Relaxed structures: CrMnPt4Al2

In CrMnPt4Al2, every Cr atom was replaced by V, Nb or Mo. Each began in the structure of CrMnPt4Al2, and the atoms and the lattice relaxed within its symmetry.

NbMnPt4Al2 (P4/mmm), held on the lattice of CrMnPt4Al2, spin-polarized, relaxed in PBEsol:
{"group": "P4/mmm", "cell": {"a": 3.981, "c": 7.168}, "sites": [["Al", "1b", 0, 0, 0.5], ["Al", "1c", 0.5, 0.5, 0], ["Mn", "1d", 0.5, 0.5, 0.5], ["Nb", "1a", 0, 0, 0], ["Pt", "4i", 0, 0.5, 0.2634]]}
